Mg2Zn2S2SeTe (Pm)

This crystal was built from Zn4S2SeTe (Pm; itself made from ZnSe by substitution) by making a 1 + 1 superlattice of Zn and Mg (010) planes (on the ordered crystal's own axes).

Method
We optimised the atoms and lattice with plane-wave PBE in VASP, keeping the symmetry. We then ran the hybrid HSE06@PBE (GPAW) on the result. For comparison we relaxed it with the machine-learned potential PET-MAD-S 1.6.

Computing times, on virtual CPUs of a shared server
Method | k-points | One run
PBE (VASP) | 6×4×4 | not given
SCAN (GPAW) | 6×4×4 | 8 min on 6 CPUs
HSE06@PBE (GPAW) | 4×2×2 | 2.6 min on 2 CPUs
PET-MAD-S 1.6 | n/a | under 1 s on 1 CPU
One run is the wall time to compute the 8-atom cell from scratch, at fixed geometry with those k-points, plus any analysis of its bands, orbitals and charges, which differs between methods.

Spin-orbit coupling is left out of the properties listed below, though the crystal holds Te. The formation energy's elemental references include the S8 molecule.

Structure
Monoclinic, Pm (No. 6), with a = 6.785 Å, b = 4.095 Å, c = 7.152 Å, β = 90.3°
S 1a (0.383, 0, 0.333), 1a (0.882, 0, 0.671)
Mg 1a (0.023, 0, 0.358), 1a (0.515, 0, 0.660)
Zn 1b (0.472, 1/2, 0.172), 1b (0.998, 1/2, 0.814)
Se 1b (0.366, 1/2, 0.834)
Te 1b (0.861, 1/2, 0.157)

Properties
Property | Method and value
Band gap (eV) | PBE gives 1.04, HSE06@PBE gives 1.82
Formation energy (eV/atom) | PBE gives −0.916, PET-MAD-S 1.6 gives −1.120
Volume per atom (Å³) | PBE gives 24.84, PET-MAD-S 1.6 gives 24.20
Bulk modulus (GPa) | PET-MAD-S 1.6 gives 55
Harmonic-mean electron mass (m_e) | PBE gives 0.176

In PBE the gap is direct; the valence edge is mainly Te p; the conduction edge is mainly Zn s and S s. Local-orbital PBE in the program CP2K has no result, as it failed a test of convergence.

Stability
At 0 K, PET-MAD-S 1.6 finds no imaginary vibration in a supercell of 32 atoms.